Trigonal AlIn3C2O2 from first principles

AlIn3C2O2 was built from Ga2CO (P3m1; itself made from InN by substitution) by replacing Ga by In, then replacing 25% of the In by Al in an ordered pattern. Its cell repeats the parent's along one axis only, so it is a superlattice, whose gap and energy can be far from those of a well-mixed alloy.

How was it computed?
Structure relaxed by PBEsol in a DFT program. Relaxed separately: the machine-learned potential SevenNet-0.

Computing times, on virtual CPUs of a shared Intel Xeon (Granite Rapids) server
Method | k-points | One run
PBEsol | 12×12×4 | 92 s on 1 CPU
r2SCAN | 12×12×4 | 6.5 min on 1 CPU
HSE06 | 7×7×2 | 5.1 min on 1 CPU
SevenNet-0 | n/a | 1.5 s on 1 CPU
One run is the wall time to compute the 8-atom cell from scratch, at fixed geometry with those k-points, plus any analysis of its bands, orbitals and charges, which differs between methods.

A machine-learned potential finds that this structure, once disturbed, distorts and gains at least 113 meV per atom. The density of states is a broadened average over interpolated bands, and can be 20% or more from the value at the Fermi level itself. The formation energy's elemental references include diamond-cubic C.

Where are the atoms?
The crystal is trigonal, P3m1 (No. 156), with a = 3.573 Å, c = 11.031 Å. Its sites are C 1b (1/3, 2/3, 0.4270), 1b (1/3, 2/3, 0.9534); O 1a (0, 0, 0.2071), 1a (0, 0, 0.6867); Al 1b (1/3, 2/3, 0.2530); In 1b (1/3, 2/3, 0.7565), 1a (0, 0, 0.9981), 1a (0, 0, 0.4780).

What does the calculation predict?
Method | Formation energy (eV/atom) | Volume per atom (Å³) | Bulk modulus (GPa) | Density of states within 0.4 eV of E_F (states/eV per atom)
PBEsol | −0.236 | 15.24 | n/a | 0.17
SevenNet-0 | −0.277 | 15.78 | 118 | n/a

It has no band gap in PBEsol.

What is known of its stability?
At 0 K, SevenNet-0 finds it unstable, with imaginary vibration in a supercell of 32 atoms (down to 148i cm⁻¹).